Relaxed structures: In2GaP2Sb

Hydrostatic pressure was applied to In2GaP2Sb. The atoms and the lattice relaxed at each pressure.

In2GaP2Sb (I-4m2), relaxed in r2SCAN (VASP):
{"group": "I-4m2", "cell": {"a": 4.212, "c": 17.984}, "sites": [["Ga", "2b", 0, 0, 0.5], ["In", "4e", 0, 0, 0.1509], ["P", "4f", 0, 0.5, 0.069], ["Sb", "2d", 0, 0.5, 0.75]]}

In2GaP2Sb (I-4m2), relaxed in PBEsol (VASP):
{"group": "I-4m2", "cell": {"a": 4.197, "c": 17.877}, "sites": [["Ga", "2b", 0, 0, 0.5], ["In", "4e", 0, 0, 0.1507], ["P", "4f", 0, 0.5, 0.0689], ["Sb", "2d", 0, 0.5, 0.75]]}

In2GaP2Sb (I-4m2), at 0.5 GPa, relaxed in r2SCAN (VASP):
{"group": "I-4m2", "cell": {"a": 4.201, "c": 17.938}, "sites": [["Ga", "2b", 0, 0, 0.5], ["In", "4e", 0, 0, 0.1508], ["P", "4f", 0, 0.5, 0.0689], ["Sb", "2d", 0, 0.5, 0.75]]}

In2GaP2Sb (I-4m2), at 0.5 GPa, relaxed in PBEsol (VASP):
{"group": "I-4m2", "cell": {"a": 4.186, "c": 17.821}, "sites": [["Ga", "2b", 0, 0, 0.5], ["In", "4e", 0, 0, 0.1506], ["P", "4f", 0, 0.5, 0.0688], ["Sb", "2d", 0, 0.5, 0.75]]}

In2GaP2Sb (I-4m2), at 1 GPa, relaxed in r2SCAN (VASP):
{"group": "I-4m2", "cell": {"a": 4.19, "c": 17.893}, "sites": [["Ga", "2b", 0, 0, 0.5], ["In", "4e", 0, 0, 0.1507], ["P", "4f", 0, 0.5, 0.0689], ["Sb", "2d", 0, 0.5, 0.75]]}

In2GaP2Sb (I-4m2), at 1 GPa, relaxed in PBEsol (VASP):
{"group": "I-4m2", "cell": {"a": 4.176, "c": 17.773}, "sites": [["Ga", "2b", 0, 0, 0.5], ["In", "4e", 0, 0, 0.1506], ["P", "4f", 0, 0.5, 0.0688], ["Sb", "2d", 0, 0.5, 0.75]]}

In2GaP2Sb (I-4m2), at 2 GPa, relaxed in r2SCAN (VASP):
{"group": "I-4m2", "cell": {"a": 4.172, "c": 17.811}, "sites": [["Ga", "2b", 0, 0, 0.5], ["In", "4e", 0, 0, 0.1506], ["P", "4f", 0, 0.5, 0.0688], ["Sb", "2d", 0, 0.5, 0.75]]}

In2GaP2Sb (I-4m2), at 2 GPa, relaxed in PBEsol (VASP):
{"group": "I-4m2", "cell": {"a": 4.155, "c": 17.683}, "sites": [["Ga", "2b", 0, 0, 0.5], ["In", "4e", 0, 0, 0.1505], ["P", "4f", 0, 0.5, 0.0686], ["Sb", "2d", 0, 0.5, 0.75]]}
